Relaxed structures: SrZn2AlSi

In SrZn2AlSi, a fraction x of the Si atoms was replaced by Ge. Every composition used one cell of 15 atoms with 3 of these sites, and the atoms and the lattice relaxed.

SrZn2AlSi (C2), relaxed in r2SCAN (VASP):
{"group": "C2", "cell": {"a": 5.959, "b": 11.002, "c": 4.185, "beta": 134.49}, "sites": [["Al", "2b", 0, 0.2515, 0.5], ["Si", "2a", 0, 0.3894, 0], ["Sr", "2a", 0, 0.0009, 0], ["Zn", "2a", 0, 0.6166, 0], ["Zn", "2b", 0, 0.7524, 0.5]]}

Sr3Zn6Al3Si2Ge (C2), relaxed in PBEsol (GPAW):
{"group": "C2", "cell": {"a": 5.922, "b": 10.975, "c": 9.34, "beta": 107.64}, "sites": [["Al", "2b", 0, 0.7511, 0.5], ["Al", "4c", 0.1664, 0.2501, 0.83], ["Ge", "2a", 0, 0.3911, 0], ["Si", "4c", 0.1674, 0.8909, 0.3344], ["Sr", "2a", 0, 0.0005, 0], ["Sr", "4c", 0.1668, 0.5, 0.3334], ["Zn", "2a", 0, 0.6201, 0], ["Zn", "2b", 0, 0.2531, 0.5], ["Zn", "4c", 0.1615, 0.7514, 0.8292], ["Zn", "4c", 0.1672, 0.116, 0.3343]]}

SrZn2AlGe (C2), relaxed in r2SCAN (VASP):
{"group": "C2", "cell": {"a": 5.999, "b": 11.157, "c": 4.203, "beta": 134.43}, "sites": [["Al", "2b", 0, 0.2499, 0.5], ["Ge", "2a", 0, 0.3908, 0], ["Sr", "2a", 0, 0.0014, 0], ["Zn", "2a", 0, 0.62, 0], ["Zn", "2b", 0, 0.7489, 0.5]]}

SrZn2AlGe (C2), relaxed in PBEsol (GPAW):
{"group": "C2", "cell": {"a": 5.953, "b": 11.078, "c": 4.177, "beta": 134.49}, "sites": [["Al", "2b", 0, 0.2492, 0.5], ["Ge", "2a", 0, 0.3919, 0], ["Sr", "2a", 0, 0.0007, 0], ["Zn", "2a", 0, 0.6194, 0], ["Zn", "2b", 0, 0.7496, 0.5]]}
